Relaxed structures: Zr3CuAl3Si2

In Zr3CuAl3Si2, one Al atom in 9 was replaced by Zn, In or Pb. All runs used one cell of 27 atoms, in which the atoms and the lattice relaxed.

Zr3CuAl3Si2 (P31m), relaxed in r2SCAN:
{"group": "P31m", "cell": {"a": 6.739, "c": 3.791}, "sites": [["Al", "3c", 0, 0.7524, 0.5], ["Cu", "1a", 0, 0, 0.9999], ["Si", "2b", "1/3", "2/3", 0.4999], ["Zr", "3c", 0, 0.3937, 0]]}

Zr3CuAl3Si2 (started in P31m), relaxed in PBEsol:
{"group": "P-62m", "cell": {"a": 6.716, "c": 3.754}, "sites": [["Al", "3f", 0, 0.7516, 0], ["Cu", "1b", 0, 0, 0.5], ["Si", "2c", "1/3", "2/3", 0], ["Zr", "3g", 0, 0.3942, 0.5]]}

Zr3CuAl3Si2 (P31m), relaxed in r2SCAN+SOC:
{"group": "P31m", "cell": {"a": 6.738, "c": 3.791}, "sites": [["Al", "3c", 0, 0.7523, 0.5], ["Cu", "1a", 0, 0, 0.9998], ["Si", "2b", "1/3", "2/3", 0.5], ["Zr", "3c", 0, 0.3935, 0.0001]]}

Zr3CuAl3Si2 (P31m), relaxed in HSE06:
{"group": "P31m", "cell": {"a": 6.741, "c": 3.779}, "sites": [["Al", "3c", 0, 0.7508, 0.5], ["Cu", "1a", 0, 0, 0.9999], ["Si", "2b", "1/3", "2/3", 0.4999], ["Zr", "3c", 0, 0.3929, 0.0001]]}

Zr3CuAl3Si2 (P31m), relaxed in HSEsol:
{"group": "P31m", "cell": {"a": 6.703, "c": 3.752}, "sites": [["Al", "3c", 0, 0.7511, 0.5], ["Cu", "1a", 0, 0, 0.0001], ["Si", "2b", "1/3", "2/3", 0.5001], ["Zr", "3c", 0, 0.3928, 0]]}

Zn substituting for Al in Zr3CuAl3Si2 (P31m), 1 in 9, relaxed in r2SCAN:
27
Lattice="3.3761 5.827 -3.7974 3.3581 -5.8164 -3.7972 -6.7343 -0.0103 -3.7974" pbc="T T T"
Al -0.827 -1.417 -9.495
Al 1.64 0.008 -9.495
Zn -0.838 1.452 -9.494
Zr -2.039 -3.523 -7.602
Zr 1.323 -2.291 -7.591
Zr -2.66 -0.009 -7.587
Cu -0.008 0.013 -7.592
Zr 4.071 0.004 -7.602
Zr 1.338 2.299 -7.587
Zr -2.029 3.515 -7.593
Si -0.013 -3.885 -5.701
Si -3.366 -1.959 -5.693
Si 3.371 -1.931 -5.701
Al -0.833 -1.44 -5.696
Al 1.663 0.001 -5.696
Al -0.831 1.439 -5.694
Si -3.368 1.94 -5.695
Si 3.38 1.935 -5.693
Si 0.005 3.887 -5.695
Cu 3.353 -5.808 -3.8
Zr 1.334 -2.31 -3.803
Zr -2.656 -0.007 -3.799
Cu 0.004 -0.007 -3.795
Zr 1.334 2.297 -3.799
Al -0.829 -1.447 -1.897
Al 1.668 -0.006 -1.897
Al -0.83 1.438 -1.9

Zn substituting for Al in Zr3CuAl3Si2 (P31m), 1 in 9, relaxed in PBEsol:
27
Lattice="3.365 5.8064 -3.7606 3.3459 -5.7952 -3.7604 -6.711 -0.0109 -3.7606" pbc="T T T"
Al -0.827 -1.416 -9.404
Al 1.64 0.009 -9.404
Zn -0.84 1.455 -9.402
Zr -2.032 -3.507 -7.53
Zr 1.319 -2.284 -7.519
Zr -2.653 -0.01 -7.512
Cu -0.009 0.016 -7.52
Zr 4.054 0.006 -7.53
Zr 1.335 2.293 -7.512
Zr -2.019 3.497 -7.519
Si -0.014 -3.871 -5.647
Si -3.355 -1.956 -5.638
Si 3.359 -1.924 -5.647
Al -0.833 -1.44 -5.64
Al 1.664 0.001 -5.64
Al -0.831 1.439 -5.635
Si -3.357 1.932 -5.638
Si 3.371 1.927 -5.638
Si 0.005 3.873 -5.638
Cu 3.34 -5.785 -3.762
Zr 1.332 -2.306 -3.766
Zr -2.651 -0.009 -3.761
Cu 0.004 -0.008 -3.757
Zr 1.333 2.291 -3.761
Al -0.828 -1.448 -1.877
Al 1.668 -0.007 -1.877
Al -0.83 1.438 -1.884

Zn substituting for Al in Zr3CuAl3Si2 (P31m), 1 in 9, relaxed in r2SCAN+SOC:
27
Lattice="3.3766 5.8269 -3.7973 3.3578 -5.8159 -3.797 -6.7346 -0.0108 -3.7973" pbc="T T T"
Al -0.827 -1.417 -9.495
Al 1.641 0.008 -9.495
Zn -0.838 1.452 -9.493
Zr -2.039 -3.524 -7.602
Zr 1.322 -2.29 -7.591
Zr -2.659 -0.01 -7.587
Cu -0.008 0.013 -7.591
Zr 4.071 0.004 -7.602
Zr 1.338 2.298 -7.587
Zr -2.03 3.516 -7.593
Si -0.013 -3.885 -5.701
Si -3.366 -1.959 -5.693
Si 3.371 -1.931 -5.701
Al -0.833 -1.44 -5.695
Al 1.664 0.001 -5.695
Al -0.831 1.439 -5.694
Si -3.368 1.939 -5.694
Si 3.38 1.936 -5.693
Si 0.005 3.887 -5.694
Cu 3.353 -5.807 -3.799
Zr 1.333 -2.309 -3.803
Zr -2.655 -0.007 -3.799
Cu 0.004 -0.007 -3.794
Zr 1.334 2.295 -3.799
Al -0.83 -1.448 -1.896
Al 1.668 -0.005 -1.896
Al -0.83 1.438 -1.899

Zn substituting for Al in Zr3CuAl3Si2 (P31m), 1 in 9, relaxed in HSE06:
27
Lattice="3.3813 5.832 -3.7856 3.3599 -5.8195 -3.7855 -6.7413 -0.0124 -3.7856" pbc="T T T"
Al -0.833 -1.429 -9.465
Al 1.654 0.007 -9.465
Zn -0.845 1.464 -9.464
Zr -2.039 -3.53 -7.578
Zr 1.323 -2.291 -7.567
Zr -2.661 -0.012 -7.564
Cu -0.006 0.011 -7.568
Zr 4.077 0 -7.578
Zr 1.341 2.298 -7.564
Zr -2.034 3.523 -7.571
Si -0.013 -3.888 -5.682
Si -3.367 -1.957 -5.675
Si 3.374 -1.933 -5.682
Al -0.838 -1.451 -5.679
Al 1.676 0 -5.679
Al -0.838 1.451 -5.682
Si -3.371 1.94 -5.678
Si 3.378 1.938 -5.675
Si 0.005 3.889 -5.678
Cu 3.355 -5.811 -3.787
Zr 1.331 -2.306 -3.791
Zr -2.653 -0.007 -3.787
Cu 0.003 -0.005 -3.783
Zr 1.333 2.294 -3.787
Al -0.837 -1.459 -1.891
Al 1.682 -0.005 -1.891
Al -0.837 1.449 -1.89

Zn substituting for Al in Zr3CuAl3Si2 (P31m), 1 in 9, relaxed in HSEsol:
27
Lattice="3.3605 5.8002 -3.7541 3.3425 -5.7894 -3.7535 -6.7034 -0.0102 -3.7541" pbc="T T T"
Al -0.827 -1.418 -9.386
Al 1.642 0.007 -9.386
Zn -0.84 1.455 -9.386
Zr -2.031 -3.509 -7.518
Zr 1.315 -2.278 -7.51
Zr -2.647 -0.012 -7.497
Cu -0.009 0.016 -7.507
Zr 4.054 0.004 -7.518
Zr 1.334 2.287 -7.497
Zr -2.02 3.499 -7.503
Si -0.013 -3.866 -5.637
Si -3.349 -1.95 -5.626
Si 3.355 -1.922 -5.637
Al -0.833 -1.441 -5.632
Al 1.665 0.001 -5.632
Al -0.832 1.441 -5.631
Si -3.354 1.93 -5.63
Si 3.363 1.925 -5.626
Si 0.006 3.87 -5.63
Cu 3.339 -5.784 -3.753
Zr 1.325 -2.295 -3.758
Zr -2.641 -0.006 -3.756
Cu 0.002 -0.004 -3.751
Zr 1.326 2.285 -3.756
Al -0.829 -1.448 -1.874
Al 1.669 -0.007 -1.874
Al -0.832 1.441 -1.876

In substituting for Al in Zr3CuAl3Si2 (P31m), 1 in 9, relaxed in r2SCAN:
27
Lattice="3.376 5.8731 -3.7977 3.3985 -5.8864 -3.7982 -6.7742 0.0129 -3.7977" pbc="T T T"
Al -0.829 -1.49 -9.495
Al 1.705 -0.027 -9.495
In -0.848 1.469 -9.503
Zr -2.015 -3.554 -7.613
Zr 1.344 -2.328 -7.59
Zr -2.681 0.001 -7.587
Cu 0.027 -0.046 -7.563
Zr 4.085 -0.032 -7.613
Zr 1.34 2.322 -7.587
Zr -2.068 3.581 -7.591
Si 0.006 -3.918 -5.69
Si 3.39 -1.964 -5.69
Si -3.357 -1.874 -5.696
Al -0.83 -1.458 -5.691
Al 1.678 -0.01 -5.691
Al -0.839 1.454 -5.707
Si -3.384 1.961 -5.702
Si 3.302 1.97 -5.696
Si -0.006 3.912 -5.702
Zr 1.324 -2.293 -3.807
Zr -2.661 0.016 -3.789
Cu -0.005 0.009 -3.799
Zr 1.317 2.312 -3.789
Al -0.845 -1.449 -1.905
Al 1.677 0.008 -1.905
Al -0.842 1.459 -1.883
Cu 0.021 -0.037 -0.035

In substituting for Al in Zr3CuAl3Si2 (P31m), 1 in 9, relaxed in PBEsol:
27
Lattice="3.3638 5.8512 -3.7606 3.3856 -5.8641 -3.761 -6.7492 0.0125 -3.7606" pbc="T T T"
Al -0.828 -1.485 -9.403
Al 1.7 -0.026 -9.403
In -0.849 1.47 -9.411
Zr -2.009 -3.534 -7.538
Zr 1.342 -2.324 -7.518
Zr -2.673 0.002 -7.515
Cu 0.026 -0.046 -7.49
Zr 4.065 -0.028 -7.538
Zr 1.334 2.316 -7.515
Zr -2.056 3.561 -7.518
Al 2.543 -4.405 -5.626
Si 0.005 -3.903 -5.635
Si 3.378 -1.956 -5.635
Si -3.345 -1.87 -5.64
Al -0.829 -1.458 -5.634
Al 1.678 -0.011 -5.634
Al -0.839 1.452 -5.65
Si -3.372 1.953 -5.646
Si 3.291 1.962 -5.64
Si -0.005 3.896 -5.646
Zr 1.322 -2.289 -3.767
Zr -2.656 0.015 -3.751
Cu -0.005 0.009 -3.762
Zr 1.315 2.307 -3.751
Al -0.845 -1.448 -1.887
Al 1.676 0.007 -1.887
Cu 0.021 -0.037 -0.034

In substituting for Al in Zr3CuAl3Si2 (P31m), 1 in 9, relaxed in r2SCAN+SOC:
27
Lattice="3.3754 5.8717 -3.7982 3.3977 -5.8849 -3.7986 -6.7728 0.0127 -3.7982" pbc="T T T"
Al -0.829 -1.49 -9.496
Al 1.705 -0.026 -9.496
In -0.849 1.47 -9.504
Zr -2.015 -3.553 -7.614
Zr 1.344 -2.327 -7.592
Zr -2.679 0.001 -7.588
Cu 0.027 -0.047 -7.565
Zr 4.085 -0.032 -7.614
Zr 1.339 2.32 -7.588
Zr -2.067 3.581 -7.593
Al 2.555 -4.425 -5.682
Si 0.006 -3.917 -5.69
Si 3.389 -1.963 -5.69
Si -3.355 -1.874 -5.695
Al -0.83 -1.458 -5.692
Al 1.678 -0.011 -5.692
Al -0.839 1.454 -5.708
Si -3.384 1.96 -5.703
Si 3.301 1.969 -5.695
Si -0.005 3.911 -5.703
Zr 1.322 -2.291 -3.805
Zr -2.659 0.016 -3.79
Cu -0.006 0.01 -3.8
Zr 1.316 2.31 -3.79
Al -0.845 -1.449 -1.906
Al 1.677 0.007 -1.906
Cu 0.021 -0.037 -0.035

In substituting for Al in Zr3CuAl3Si2 (P31m), 1 in 9, relaxed in HSE06:
27
Lattice="3.3775 5.8739 -3.7869 3.3985 -5.8863 -3.7874 -6.7757 0.0119 -3.7869" pbc="T T T"
Al -0.835 -1.496 -9.468
Al 1.713 -0.025 -9.468
In -0.852 1.476 -9.475
Zr -2.016 -3.558 -7.593
Zr 1.341 -2.323 -7.571
Zr -2.677 -0.002 -7.564
Zr 4.089 -0.033 -7.593
Zr 1.341 2.317 -7.564
Zr -2.07 3.585 -7.568
Cu 0.025 -0.043 -7.541
Al 2.55 -4.416 -5.667
Si 0.005 -3.918 -5.675
Si 3.391 -1.964 -5.675
Si -3.357 -1.878 -5.678
Al -0.835 -1.468 -5.675
Al 1.689 -0.011 -5.675
Al -0.846 1.464 -5.689
Si -3.385 1.96 -5.686
Si 3.305 1.968 -5.678
Si -0.005 3.912 -5.686
Zr 1.321 -2.288 -3.795
Zr -2.658 0.013 -3.778
Cu -0.006 0.01 -3.789
Zr 1.318 2.308 -3.778
Al -0.85 -1.459 -1.9
Al 1.688 0.007 -1.9
Cu 0.019 -0.033 -0.036

In substituting for Al in Zr3CuAl3Si2 (P31m), 1 in 9, relaxed in HSEsol:
27
Lattice="3.3582 5.8397 -3.7567 3.3784 -5.8516 -3.757 -6.7364 0.0116 -3.7567" pbc="T T T"
Al -0.828 -1.485 -9.392
Al 1.7 -0.025 -9.392
In -0.847 1.468 -9.399
Zr -2.008 -3.536 -7.531
Zr 1.334 -2.31 -7.512
Zr -2.661 -0.001 -7.505
Cu 0.024 -0.042 -7.484
Zr 4.066 -0.029 -7.531
Zr 1.332 2.304 -7.505
Zr -2.057 3.562 -7.507
Al 2.536 -4.393 -5.622
Si 0.005 -3.895 -5.63
Si 3.37 -1.952 -5.63
Si -3.339 -1.87 -5.633
Al -0.83 -1.457 -5.63
Al 1.677 -0.01 -5.63
Al -0.839 1.452 -5.644
Si -3.365 1.948 -5.64
Si 3.289 1.957 -5.633
Si -0.004 3.888 -5.64
Zr 1.314 -2.276 -3.764
Cu -0.005 0.009 -3.759
Zr -2.644 0.013 -3.747
Zr 1.311 2.296 -3.747
Al -0.845 -1.448 -1.883
Al 1.676 0.008 -1.883
Cu 0.019 -0.033 -0.032

Pb substituting for Al in Zr3CuAl3Si2 (P31m), 1 in 9, relaxed in r2SCAN:
27
Lattice="3.3523 5.896 -3.7942 3.4313 -5.9431 -3.7966 -6.7822 0.0448 -3.7942" pbc="T T T"
Al -0.825 -1.553 -9.489
Al 1.757 -0.062 -9.489
Pb -0.85 1.473 -9.505
Zr -2.003 -3.56 -7.609
Zr 1.36 -2.356 -7.581
Zr -2.685 0.034 -7.586
Zr 4.084 -0.045 -7.609
Zr 1.313 2.343 -7.586
Zr -2.087 3.614 -7.593
Cu 0.053 -0.091 -7.538
Si 0.025 -3.942 -5.681
Si 3.401 -1.993 -5.681
Si -3.345 -1.804 -5.691
Al -0.829 -1.473 -5.677
Al 1.69 -0.018 -5.677
Al -0.845 1.464 -5.691
Si -3.39 1.985 -5.696
Si 3.235 1.995 -5.691
Si -0.024 3.929 -5.696
Zr 1.332 -2.307 -3.797
Zr -2.667 0.042 -3.779
Cu -0.001 0.003 -3.8
Zr 1.297 2.331 -3.779
Al -0.856 -1.449 -1.914
Al 1.683 0.017 -1.914
Al -0.85 1.472 -1.889
Cu 0.045 -0.078 -0.058

Pb substituting for Al in Zr3CuAl3Si2 (P31m), 1 in 9, relaxed in PBEsol:
27
Lattice="3.3432 5.8777 -3.7546 3.4197 -5.9231 -3.7564 -6.7618 0.0436 -3.7546" pbc="T T T"
Al -0.823 -1.546 -9.391
Al 1.75 -0.06 -9.391
Pb -0.851 1.475 -9.407
Zr -1.998 -3.544 -7.527
Zr 1.358 -2.352 -7.502
Cu 0.052 -0.091 -7.46
Zr -2.678 0.035 -7.51
Zr 4.068 -0.041 -7.527
Zr 1.308 2.337 -7.51
Zr -2.076 3.596 -7.515
Si 0.025 -3.929 -5.621
Si 3.39 -1.986 -5.621
Si -3.336 -1.802 -5.633
Al -0.829 -1.474 -5.615
Al 1.691 -0.02 -5.615
Al -0.844 1.463 -5.632
Si -3.379 1.979 -5.636
Si 3.228 1.988 -5.633
Si -0.024 3.915 -5.636
Zr 1.331 -2.305 -3.755
Cu -0.003 0.005 -3.759
Zr -2.664 0.042 -3.739
Zr 1.296 2.328 -3.739
Al -0.857 -1.449 -1.895
Al 1.683 0.018 -1.895
Al -0.85 1.472 -1.867
Cu 0.045 -0.079 -0.056

Pb substituting for Al in Zr3CuAl3Si2 (P31m), 1 in 9, relaxed in r2SCAN+SOC:
27
Lattice="3.3532 5.8955 -3.7926 3.4302 -5.9413 -3.7947 -6.7823 0.0438 -3.7926" pbc="T T T"
Al -0.824 -1.553 -9.484
Al 1.757 -0.063 -9.484
Pb -0.852 1.475 -9.501
Zr -2.006 -3.561 -7.604
Zr 1.359 -2.354 -7.578
Zr -2.684 0.035 -7.584
Zr 4.086 -0.043 -7.604
Zr 1.312 2.342 -7.584
Zr -2.086 3.613 -7.591
Cu 0.051 -0.089 -7.537
Si 0.025 -3.941 -5.678
Si 3.401 -1.992 -5.678
Si -3.343 -1.802 -5.69
Al -0.828 -1.472 -5.675
Al 1.689 -0.019 -5.675
Al -0.845 1.464 -5.688
Si -3.39 1.984 -5.693
Si 3.233 1.994 -5.69
Si -0.023 3.928 -5.693
Zr 1.333 -2.309 -3.794
Zr -2.666 0.041 -3.778
Cu -0.001 0.003 -3.798
Zr 1.297 2.33 -3.778
Al -0.856 -1.449 -1.913
Al 1.683 0.017 -1.913
Al -0.849 1.471 -1.888
Cu 0.045 -0.077 -0.055

Pb substituting for Al in Zr3CuAl3Si2 (P31m), 1 in 9, relaxed in HSE06:
27
Lattice="3.3521 5.8953 -3.7833 3.4308 -5.9423 -3.7856 -6.7815 0.0447 -3.7833" pbc="T T T"
Al -0.832 -1.561 -9.462
Al 1.768 -0.06 -9.462
Pb -0.853 1.477 -9.476
Zr -2.008 -3.563 -7.586
Zr 1.357 -2.351 -7.56
Zr -2.68 0.035 -7.562
Zr 4.09 -0.043 -7.586
Zr 1.309 2.339 -7.562
Zr -2.088 3.617 -7.571
Cu 0.051 -0.088 -7.516
Al 2.575 -4.46 -5.672
Si 0.025 -3.941 -5.665
Si 3.4 -1.993 -5.665
Si -3.347 -1.81 -5.675
Al -0.837 -1.485 -5.662
Al 1.704 -0.018 -5.662
Al -0.852 1.475 -5.674
Si -3.39 1.986 -5.678
Si 3.241 1.993 -5.675
Si -0.025 3.929 -5.678
Zr 1.33 -2.304 -3.785
Zr -2.662 0.041 -3.77
Cu -0.001 0.002 -3.791
Zr 1.296 2.326 -3.77
Al -0.863 -1.459 -1.908
Al 1.695 0.017 -1.908
Cu 0.043 -0.075 -0.059

Pb substituting for Al in Zr3CuAl3Si2 (P31m), 1 in 9, relaxed in HSEsol:
27
Lattice="3.3351 5.861 -3.7531 3.4094 -5.9053 -3.7551 -6.7433 0.0422 -3.7531" pbc="T T T"
Al -0.827 -1.548 -9.387
Al 1.754 -0.058 -9.387
Pb -0.849 1.47 -9.401
Zr -2 -3.543 -7.524
Zr 1.348 -2.335 -7.5
Cu 0.05 -0.086 -7.462
Zr -2.662 0.035 -7.504
Zr 4.068 -0.039 -7.524
Zr 1.301 2.323 -7.504
Zr -2.074 3.592 -7.511
Al 2.56 -4.434 -5.624
Si 0.024 -3.917 -5.62
Si 3.38 -1.979 -5.62
Si -3.329 -1.803 -5.63
Al -0.831 -1.473 -5.617
Al 1.691 -0.017 -5.617
Al -0.845 1.463 -5.628
Si -3.37 1.972 -5.633
Si 3.226 1.981 -5.63
Si -0.023 3.905 -5.633
Zr 1.322 -2.29 -3.753
Cu -0.001 0.003 -3.759
Zr -2.646 0.039 -3.74
Zr 1.289 2.311 -3.74
Al -0.856 -1.449 -1.891
Al 1.683 0.017 -1.891
Cu 0.043 -0.075 -0.052
